Relaxed structures: Sr3FeCu2O9

One point defect at a time was put into Sr3FeCu2O9: Cu vacancy; Sr vacancy (site 1 of 2); Sr vacancy (site 2 of 2). The perfect cell has 45 atoms. Its lattice was held, and the atoms relaxed.

Sr3FeCu2O9 (P-3), spin-polarized, relaxed in r2SCAN:
{"group": "P-3", "cell": {"a": 5.409, "c": 6.632}, "sites": [["Cu", "2d", "1/3", "2/3", 0.836], ["Fe", "1b", 0, 0, 0.5], ["O", "3e", 0, 0.5, 0], ["O", "6g", 0.1623, 0.325, 0.66], ["Sr", "1a", 0, 0, 0], ["Sr", "2d", "1/3", "2/3", 0.3305]]}

Sr3FeCu2O9 (P-3), spin-polarized, relaxed in PBEsol:
{"group": "P-3", "cell": {"a": 5.387, "c": 6.606}, "sites": [["Cu", "2d", "1/3", "2/3", 0.8353], ["Fe", "1b", 0, 0, 0.5], ["O", "3e", 0, 0.5, 0], ["O", "6g", 0.1624, 0.3251, 0.6597], ["Sr", "1a", 0, 0, 0], ["Sr", "2d", "1/3", "2/3", 0.3302]]}

Sr3FeCu2O9 (P-3), spin-polarized, relaxed in r2SCAN+rVV10:
{"group": "P-3", "cell": {"a": 5.389, "c": 6.606}, "sites": [["Cu", "2d", "1/3", "2/3", 0.8357], ["Fe", "1b", 0, 0, 0.5], ["O", "3e", 0, 0.5, 0], ["O", "6g", 0.1623, 0.3255, 0.6603], ["Sr", "1a", 0, 0, 0], ["Sr", "2d", "1/3", "2/3", 0.3305]]}

A neutral Cu vacancy in Sr3FeCu2O9 (P-3), 45-atom cell, spin-polarized, relaxed in r2SCAN:
{"group": "R3", "cell": {"a": 9.368, "c": 19.896}, "sites": [["Cu", "3a", 0, 0, 0.056], ["Cu", "3a", 0, 0, 0.7217], ["Cu", "9b", 0.0063, 0.335, 0.6111], ["Fe", "9b", 0.0008, 0.6668, 0.1653], ["O", "9b", 0.0007, 0.1645, 0.0025], ["O", "9b", 0.0015, 0.168, 0.6652], ["O", "9b", 0.0017, 0.8187, 0.4482], ["O", "9b", 0.0023, 0.8334, 0.7801], ["O", "9b", 0.0046, 0.4955, 0.554], ["O", "9b", 0.1541, 0.4859, 0.9945], ["O", "9b", 0.1557, 0.8216, 0.2199], ["O", "9b", 0.1626, 0.8258, 0.5552], ["O", "9b", 0.1663, 0.6737, 0.7826], ["Sr", "3a", 0, 0, 0.227], ["Sr", "3a", 0, 0, 0.5536], ["Sr", "3a", 0, 0, 0.8911], ["Sr", "9b", 0.0069, 0.3394, 0.1084], ["Sr", "9b", 0.0074, 0.6669, 0.0004]]}

A neutral Cu vacancy in Sr3FeCu2O9 (P-3), 45-atom cell, spin-polarized, relaxed in PBEsol:
{"group": "R3", "cell": {"a": 9.33, "c": 19.818}, "sites": [["Cu", "3a", 0, 0, 0.0558], ["Cu", "3a", 0, 0, 0.7212], ["Cu", "9b", 0.0051, 0.3343, 0.6105], ["Fe", "9b", 0.0015, 0.6672, 0.165], ["O", "9b", 0.0013, 0.8196, 0.4477], ["O", "9b", 0.0024, 0.834, 0.7808], ["O", "9b", 0.004, 0.1676, 0.0024], ["O", "9b", 0.0046, 0.4981, 0.5536], ["O", "9b", 0.1557, 0.4881, 0.9949], ["O", "9b", 0.159, 0.8246, 0.2199], ["O", "9b", 0.1615, 0.8252, 0.5555], ["O", "9b", 0.1657, 0.4987, 0.3329], ["O", "9b", 0.1683, 0.6754, 0.7828], ["Sr", "3a", 0, 0, 0.2268], ["Sr", "3a", 0, 0, 0.5537], ["Sr", "3a", 0, 0, 0.8906], ["Sr", "9b", 0.0001, 0.3272, 0.4418], ["Sr", "9b", 0.0002, 0.6742, 0.3333]]}

A neutral Sr vacancy (site 1 of 2) in Sr3FeCu2O9 (P-3), 45-atom cell, spin-polarized, relaxed in r2SCAN:
{"group": "R-3", "cell": {"a": 9.368, "c": 19.896}, "sites": [["Cu", "18f", 0.0005, 0.672, 0.9462], ["Fe", "3b", 0, 0, 0.5], ["Fe", "6c", 0, 0, 0.1647], ["O", "9e", 0, 0.5, 0], ["O", "18f", 0.0006, 0.1632, 0.447], ["O", "18f", 0.0011, 0.1665, 0.1177], ["O", "18f", 0.0017, 0.8377, 0.2208], ["O", "18f", 0.014, 0.5084, 0.3338], ["Sr", "6c", 0, 0, 0.333], ["Sr", "18f", 0.0014, 0.6709, 0.1081]]}

A neutral Sr vacancy (site 1 of 2) in Sr3FeCu2O9 (P-3), 45-atom cell, spin-polarized, relaxed in PBEsol:
{"group": "R-3", "cell": {"a": 9.33, "c": 19.818}, "sites": [["Cu", "18f", 0.0008, 0.6732, 0.9459], ["Fe", "3b", 0, 0, 0.5], ["Fe", "6c", 0, 0, 0.1639], ["O", "9e", 0, 0.5, 0], ["O", "18f", 0.0005, 0.1671, 0.1183], ["O", "18f", 0.0021, 0.1643, 0.4471], ["O", "18f", 0.0022, 0.8383, 0.2215], ["O", "18f", 0.0159, 0.5097, 0.3336], ["Sr", "6c", 0, 0, 0.3327], ["Sr", "18f", 0.001, 0.6695, 0.1082]]}

A neutral Sr vacancy (site 2 of 2) in Sr3FeCu2O9 (P-3), 45-atom cell, spin-polarized, relaxed in r2SCAN:
{"group": "R3", "cell": {"a": 9.368, "c": 19.896}, "sites": [["Cu", "3a", 0, 0, 0.0544], ["Cu", "3a", 0, 0, 0.3898], ["Cu", "3a", 0, 0, 0.7177], ["Cu", "9b", 0.0048, 0.3374, 0.2783], ["Fe", "9b", 0.0003, 0.6716, 0.5003], ["O", "9b", 0.0004, 0.8216, 0.4441], ["O", "9b", 0.0006, 0.1762, 0.672], ["O", "9b", 0.0035, 0.1686, 0.9995], ["O", "9b", 0.0036, 0.8325, 0.7804], ["O", "9b", 0.0107, 0.5137, 0.8868], ["O", "9b", 0.1651, 0.6713, 0.7798], ["O", "9b", 0.1656, 0.8209, 0.5524], ["O", "9b", 0.1661, 0.0014, 0.3331], ["O", "9b", 0.1662, 0.3337, 0.8857], ["Sr", "3a", 0, 0, 0.224], ["Sr", "3a", 0, 0, 0.8898], ["Sr", "9b", 0.0012, 0.6709, 0.6649], ["Sr", "9b", 0.0061, 0.337, 0.1119]]}

A neutral Sr vacancy (site 2 of 2) in Sr3FeCu2O9 (P-3), 45-atom cell, spin-polarized, relaxed in PBEsol:
{"group": "R3", "cell": {"a": 9.33, "c": 19.818}, "sites": [["Cu", "3a", 0, 0, 0.0551], ["Cu", "3a", 0, 0, 0.3902], ["Cu", "3a", 0, 0, 0.7188], ["Cu", "9b", 0.0059, 0.3378, 0.2775], ["Fe", "9b", 0.0012, 0.6773, 0.5012], ["O", "9b", 0.0004, 0.4964, 0.5518], ["O", "9b", 0.0027, 0.8197, 0.4419], ["O", "9b", 0.0057, 0.1693, 0.9999], ["O", "9b", 0.0109, 0.8388, 0.7809], ["O", "9b", 0.0116, 0.5148, 0.8863], ["O", "9b", 0.1579, 0.4874, 0.3399], ["O", "9b", 0.1658, 0.8204, 0.5529], ["O", "9b", 0.1672, 0.0045, 0.3324], ["O", "9b", 0.1695, 0.6775, 0.7801], ["Sr", "3a", 0, 0, 0.223], ["Sr", "3a", 0, 0, 0.8891], ["Sr", "9b", 0.0022, 0.6641, 0.3324], ["Sr", "9b", 0.0045, 0.3347, 0.1117]]}

A neutral Sr vacancy (site 2 of 2) in Sr3FeCu2O9 (P-3), 45-atom cell, spin-polarized, relaxed in r2SCAN+rVV10:
{"group": "R3", "cell": {"a": 9.335, "c": 19.819}, "sites": [["Cu", "3a", 0, 0, 0.0545], ["Cu", "3a", 0, 0, 0.39], ["Cu", "3a", 0, 0, 0.7179], ["Cu", "9b", 0.0049, 0.3375, 0.2781], ["Fe", "9b", 0.0005, 0.6717, 0.5003], ["O", "9b", 0.0004, 0.176, 0.6719], ["O", "9b", 0.0006, 0.8223, 0.444], ["O", "9b", 0.0033, 0.8326, 0.7803], ["O", "9b", 0.0034, 0.1686, 0.9995], ["O", "9b", 0.0105, 0.513, 0.8868], ["O", "9b", 0.1651, 0.6709, 0.7797], ["O", "9b", 0.1659, 0.8216, 0.5526], ["O", "9b", 0.1663, 0.3335, 0.8859], ["O", "9b", 0.1663, 0.0017, 0.3331], ["Sr", "3a", 0, 0, 0.2238], ["Sr", "3a", 0, 0, 0.8897], ["Sr", "9b", 0.0012, 0.6708, 0.665], ["Sr", "9b", 0.0059, 0.3367, 0.1119]]}
